Computed properties of YSc2N3 (P4/mmm)

The starting structure is that of ScN (Fm-3m), with 1/3 of the Sc replaced by Y in one ordered arrangement.

Method
We optimised the atoms and lattice with plane-wave PBEsol in GPAW, keeping the symmetry. We then ran the hybrid HSE06 (VASP) and SCAN (VASP) on the result. For comparison we relaxed it with the machine-learned potential PET-MAD-S 1.6.

Computing times, on virtual CPUs of a shared server
Method | k-points | One run
PBEsol (GPAW) | 7×7×2 | 8.6 min on 6 CPUs
SCAN (VASP) | 7×7×2 | not given
HSE06 (VASP) | 4×4×1 | not given
PET-MAD-S 1.6 | n/a | under 1 s on 1 CPU
One run is the wall time to compute the 12-atom cell from scratch, at fixed geometry with those k-points, plus any analysis of its bands, orbitals and charges, which differs between methods.

Structure
The crystal is tetragonal (P4/mmm). Its primitive cell in POSCAR format:
YSc2N3
1.0
0 0 3.2667
-3.2667 0 0
0 -13.785 0
N Sc Y
6 4 2
Direct
0 0 0
0.5 0.5 0.1694
0 0 0.342
0.5 0.5 0.5
0 0 0.658
0.5 0.5 0.8306
0.5 0.5 0
0.5 0.5 0.3414
0 0 0.5
0.5 0.5 0.6586
0 0 0.8297
0 0 0.1703

Y has 6 N at 2.31 to 2.37 Å; Sc has 6 N at 2.18 to 2.37 Å.

Properties
Property | Method and value
Band gap (eV) | PBEsol gives 0.00, HSE06 gives 0.89, SCAN gives 0.30
Formation energy (eV/atom) | PBEsol gives −1.939, PET-MAD-S 1.6 gives −2.076
Volume per atom (Å³) | PBEsol gives 12.26, PET-MAD-S 1.6 gives 12.53
Bulk modulus (GPa) | PBEsol gives 193, PET-MAD-S 1.6 gives 168
Harmonic-mean hole mass (m_e) | SCAN gives 0.35
Highest TO phonon at Γ (cm⁻¹) | PBEsol gives 612, PET-MAD-S 1.6 gives 622

It has no band gap in PBEsol.

Stability
At 0 K, PBEsol finds it unstable, with imaginary vibration at the zone centre (down to 125i cm⁻¹).